Relaxed structures: Ga

In pure Ga, one Ga atom in 32 was replaced by Ge or Sn. All runs used one cell of 32 atoms, in which the atoms and the lattice relaxed.

Ge substituting for Ga in Ga (Cmce), 1 in 32, relaxed in PBEsol (GPAW):
32
Lattice="0 9.2133 0 -0.0004 0 -8.9049 -7.5921 4.6067 -4.4528" pbc="T T T"
Ga -6.393 6.91 -11.511
Ga -6.399 11.517 -11.504
Ga -4.973 4.599 -10.725
Ga -4.973 9.221 -10.725
Ga -1.164 4.632 -9.297
Ga -5 6.91 -9.281
Ga -1.164 9.188 -9.297
Ga -5 11.517 -9.267
Ga -2.633 2.303 -8.503
Ga -6.429 4.605 -8.514
Ga -2.624 6.91 -8.535
Ga -6.429 9.215 -8.514
Ga -2.613 4.61 -7.088
Ga -2.613 9.21 -7.088
Ga -6.41 6.91 -7.035
Ga -6.41 11.517 -7.039
Ga -1.167 2.303 -6.307
Ga -4.977 4.598 -6.296
Ga -1.178 6.91 -6.324
Ga -4.977 9.222 -6.296
Ga -1.198 4.604 -4.854
Ga -1.198 9.216 -4.854
Ga -4.972 6.91 -4.828
Ga -4.973 11.517 -4.808
Ga -2.586 2.303 -4.077
Ga -6.39 4.61 -4.056
Ga -2.588 6.91 -4.107
Ga -6.39 9.21 -4.056
Ga -2.613 4.638 -2.626
Ga -2.613 9.182 -2.626
Ga -1.198 6.91 -1.858
Ge -1.236 2.303 -1.825

Sn substituting for Ga in Ga (Cmce), 1 in 32, relaxed in PBEsol (GPAW):
32
Lattice="0 9.2674 0 0.014 0 -8.9396 -7.616 4.6337 -4.4581" pbc="T T T"
Ga -6.43 6.951 -11.596
Ga -6.437 11.584 -11.571
Ga -5.012 4.605 -10.799
Ga -5.012 9.296 -10.799
Ga -4.962 6.951 -9.44
Ga -1.201 4.731 -9.255
Ga -1.201 9.17 -9.255
Ga -5.007 11.584 -9.333
Ga -6.407 4.633 -8.558
Ga -6.407 9.268 -8.558
Ga -2.675 2.317 -8.45
Ga -2.653 6.951 -8.514
Ga -6.195 6.951 -7.154
Ga -6.434 11.584 -7.106
Ga -2.609 4.633 -7.042
Ga -2.609 9.268 -7.042
Ga -1.157 2.317 -6.301
Ga -4.992 4.605 -6.311
Ga -1.178 6.951 -6.306
Ga -4.992 9.296 -6.311
Ga -1.181 4.627 -4.826
Ga -4.972 6.951 -4.84
Ga -1.181 9.274 -4.826
Ga -5.043 11.584 -4.846
Ga -2.655 2.317 -4.135
Ga -6.426 4.643 -4.095
Ga -2.591 6.951 -4.099
Ga -6.426 9.258 -4.095
Ga -2.651 4.688 -2.619
Ga -2.651 9.213 -2.619
Sn -1.098 2.317 -1.821
Ga -1.185 6.951 -1.843
